Relaxed structures: HfZrTi4N6

One point defect at a time was put into HfZrTi4N6: N vacancy (site 2 of 6); N vacancy (site 5 of 6); Hf-on-Ti antisite (site 1 of 4). The perfect cell has 48 atoms. Its lattice was held, and the atoms relaxed.

HfZrTi4N6 (P3m1), relaxed in r2SCAN:
{"group": "P3m1", "cell": {"a": 3.078, "c": 15.039}, "sites": [["Hf", "1a", 0, 0, 0.6705], ["N", "1a", 0, 0, 0.4224], ["N", "1a", 0, 0, 0.9194], ["N", "1b", "1/3", "2/3", 0.2379], ["N", "1b", "1/3", "2/3", 0.7583], ["N", "1c", "2/3", "1/3", 0.0789], ["N", "1c", "2/3", "1/3", 0.583], ["Ti", "1a", 0, 0, 0.1591], ["Ti", "1b", "1/3", "2/3", 0.5005], ["Ti", "1b", "1/3", "2/3", 0.9988], ["Ti", "1c", "2/3", "1/3", 0.8407], ["Zr", "1c", "2/3", "1/3", 0.3304]]}

A neutral N vacancy (site 2 of 6) in HfZrTi4N6 (P3m1), 48-atom cell, relaxed in r2SCAN:
{"group": "P3m1", "cell": {"a": 6.157, "c": 15.039}, "sites": [["Hf", "1c", "2/3", "1/3", 0.3304], ["Hf", "3d", 0.1673, 0.3345, 0.3287], ["N", "1a", 0, 0, 0.9208], ["N", "1b", "1/3", "2/3", 0.2424], ["N", "1b", "1/3", "2/3", 0.7621], ["N", "1c", "2/3", "1/3", 0.0805], ["N", "1c", "2/3", "1/3", 0.5774], ["N", "3d", 0.0011, 0.5006, 0.4172], ["N", "3d", 0.1648, 0.3295, 0.5763], ["N", "3d", 0.1668, 0.3337, 0.0809], ["N", "3d", 0.3332, 0.1666, 0.7618], ["N", "3d", 0.3362, 0.1681, 0.2408], ["N", "3d", 0.5, 0.0001, 0.921], ["Ti", "1a", 0, 0, 0.1592], ["Ti", "1b", "1/3", "2/3", 0.0008], ["Ti", "1b", "1/3", "2/3", 0.4998], ["Ti", "1c", "2/3", "1/3", 0.8413], ["Ti", "3d", 0.1663, 0.3327, 0.8419], ["Ti", "3d", 0.3323, 0.1661, 0.0002], ["Ti", "3d", 0.3459, 0.1729, 0.5015], ["Ti", "3d", 0.5012, 0.0025, 0.1605], ["Zr", "1a", 0, 0, 0.6688], ["Zr", "3d", 0.0015, 0.5008, 0.6688]]}

A neutral N vacancy (site 2 of 6) in HfZrTi4N6 (P3m1), 48-atom cell, relaxed in PBEsol:
{"group": "P3m1", "cell": {"a": 6.113, "c": 14.944}, "sites": [["Hf", "1c", "2/3", "1/3", 0.3303], ["Hf", "3d", 0.1679, 0.3358, 0.3283], ["N", "1a", 0, 0, 0.9209], ["N", "1b", "1/3", "2/3", 0.2416], ["N", "1b", "1/3", "2/3", 0.7623], ["N", "1c", "2/3", "1/3", 0.0804], ["N", "1c", "2/3", "1/3", 0.5776], ["N", "3d", 0.0009, 0.5005, 0.4179], ["N", "3d", 0.1649, 0.3298, 0.5763], ["N", "3d", 0.1668, 0.3337, 0.0807], ["N", "3d", 0.3331, 0.1666, 0.7622], ["N", "3d", 0.3351, 0.1676, 0.2402], ["N", "3d", 0.5, 0, 0.9211], ["Ti", "1a", 0, 0, 0.1591], ["Ti", "1b", "1/3", "2/3", 0.0006], ["Ti", "1b", "1/3", "2/3", 0.4994], ["Ti", "1c", "2/3", "1/3", 0.8414], ["Ti", "3d", 0.1663, 0.3326, 0.842], ["Ti", "3d", 0.3324, 0.1662, 0], ["Ti", "3d", 0.3468, 0.1734, 0.5018], ["Ti", "3d", 0.501, 0.0021, 0.1604], ["Zr", "1a", 0, 0, 0.669], ["Zr", "3d", 0.0012, 0.5006, 0.6691]]}

A neutral N vacancy (site 5 of 6) in HfZrTi4N6 (P3m1), 48-atom cell, relaxed in r2SCAN:
{"group": "P3m1", "cell": {"a": 6.157, "c": 15.039}, "sites": [["Hf", "1c", "2/3", "1/3", 0.3296], ["Hf", "3d", 0.1665, 0.3331, 0.33], ["N", "1a", 0, 0, 0.4169], ["N", "1b", "1/3", "2/3", 0.2415], ["N", "1b", "1/3", "2/3", 0.7624], ["N", "1c", "2/3", "1/3", 0.0802], ["N", "1c", "2/3", "1/3", 0.5779], ["N", "3d", 0.1656, 0.3312, 0.0796], ["N", "3d", 0.1665, 0.333, 0.5778], ["N", "3d", 0.3306, 0.1653, 0.7632], ["N", "3d", 0.3326, 0.1663, 0.2417], ["N", "3d", 0.5, 0, 0.4169], ["N", "3d", 0.5002, 0.0005, 0.9213], ["Ti", "1a", 0, 0, 0.1575], ["Ti", "1b", "1/3", "2/3", 0.0015], ["Ti", "1b", "1/3", "2/3", 0.4993], ["Ti", "1c", "2/3", "1/3", 0.8408], ["Ti", "3d", 0.0033, 0.5016, 0.1583], ["Ti", "3d", 0.1731, 0.3461, 0.8387], ["Ti", "3d", 0.333, 0.1665, 0.4983], ["Ti", "3d", 0.346, 0.173, 0.0039], ["Zr", "1a", 0, 0, 0.6703], ["Zr", "3d", 0.5004, 0.0008, 0.6706]]}

A neutral N vacancy (site 5 of 6) in HfZrTi4N6 (P3m1), 48-atom cell, relaxed in PBEsol:
{"group": "P3m1", "cell": {"a": 6.113, "c": 14.944}, "sites": [["Hf", "1c", "2/3", "1/3", 0.3296], ["Hf", "3d", 0.1665, 0.3331, 0.3299], ["N", "1a", 0, 0, 0.4179], ["N", "1b", "1/3", "2/3", 0.2405], ["N", "1b", "1/3", "2/3", 0.7626], ["N", "1c", "2/3", "1/3", 0.0801], ["N", "1c", "2/3", "1/3", 0.5779], ["N", "3d", 0.1656, 0.3312, 0.0794], ["N", "3d", 0.1665, 0.333, 0.5778], ["N", "3d", 0.3304, 0.1652, 0.7636], ["N", "3d", 0.3326, 0.1663, 0.2407], ["N", "3d", 0.5, 0, 0.4179], ["N", "3d", 0.5002, 0.0005, 0.9213], ["Ti", "1a", 0, 0, 0.1577], ["Ti", "1b", "1/3", "2/3", 0.001], ["Ti", "1b", "1/3", "2/3", 0.4991], ["Ti", "1c", "2/3", "1/3", 0.8412], ["Ti", "3d", 0.0028, 0.5014, 0.1584], ["Ti", "3d", 0.1735, 0.3469, 0.8385], ["Ti", "3d", 0.3329, 0.1665, 0.4983], ["Ti", "3d", 0.3467, 0.1734, 0.004], ["Zr", "1a", 0, 0, 0.6705], ["Zr", "3d", 0.5004, 0.0008, 0.6706]]}

A neutral Hf-on-Ti antisite (site 1 of 4) in HfZrTi4N6 (P3m1), 48-atom cell, relaxed in r2SCAN:
{"group": "P3m1", "cell": {"a": 6.157, "c": 15.039}, "sites": [["Hf", "1a", 0, 0, 0.0009], ["Hf", "1b", "1/3", "2/3", 0.3312], ["Hf", "3d", 0.3338, 0.1669, 0.33], ["N", "1a", 0, 0, 0.2426], ["N", "1a", 0, 0, 0.7609], ["N", "1b", "1/3", "2/3", 0.0807], ["N", "1b", "1/3", "2/3", 0.577], ["N", "1c", "2/3", "1/3", 0.4176], ["N", "1c", "2/3", "1/3", 0.9208], ["N", "3d", 0.0005, 0.5002, 0.2431], ["N", "3d", 0.1662, 0.3324, 0.4174], ["N", "3d", 0.1692, 0.3383, 0.9189], ["N", "3d", 0.3323, 0.1662, 0.5773], ["N", "3d", 0.3381, 0.1691, 0.0828], ["N", "3d", 0.5004, 0.0008, 0.7605], ["Ti", "1a", 0, 0, 0.4995], ["Ti", "1b", "1/3", "2/3", 0.841], ["Ti", "1c", "2/3", "1/3", 0.1597], ["Ti", "3d", 0.0008, 0.5004, 0.0013], ["Ti", "3d", 0.1703, 0.3406, 0.162], ["Ti", "3d", 0.3389, 0.1695, 0.8382], ["Ti", "3d", 0.5, 0.0001, 0.4995], ["Zr", "1c", "2/3", "1/3", 0.6678], ["Zr", "3d", 0.167, 0.3339, 0.6691]]}

A neutral Hf-on-Ti antisite (site 1 of 4) in HfZrTi4N6 (P3m1), 48-atom cell, relaxed in PBEsol:
{"group": "P3m1", "cell": {"a": 6.113, "c": 14.944}, "sites": [["Hf", "1b", "1/3", "2/3", 0.0008], ["Hf", "1c", "2/3", "1/3", 0.331], ["Hf", "3d", 0.1665, 0.333, 0.3301], ["N", "1a", 0, 0, 0.4185], ["N", "1a", 0, 0, 0.9207], ["N", "1b", "1/3", "2/3", 0.2415], ["N", "1b", "1/3", "2/3", 0.7614], ["N", "1c", "2/3", "1/3", 0.0807], ["N", "1c", "2/3", "1/3", 0.5771], ["N", "3d", 0.0007, 0.5004, 0.4183], ["N", "3d", 0.1637, 0.3275, 0.0828], ["N", "3d", 0.167, 0.3341, 0.5772], ["N", "3d", 0.3326, 0.1663, 0.7608], ["N", "3d", 0.3339, 0.1669, 0.2422], ["N", "3d", 0.503, 0.006, 0.9187], ["Ti", "1a", 0, 0, 0.1601], ["Ti", "1b", "1/3", "2/3", 0.4995], ["Ti", "1c", "2/3", "1/3", 0.8405], ["Ti", "3d", 0.1642, 0.3283, 0.8385], ["Ti", "3d", 0.3333, 0.1667, 0.4995], ["Ti", "3d", 0.3339, 0.1669, 0.001], ["Ti", "3d", 0.5031, 0.0061, 0.1618], ["Zr", "1a", 0, 0, 0.6682], ["Zr", "3d", 0.5002, 0.0004, 0.6692]]}
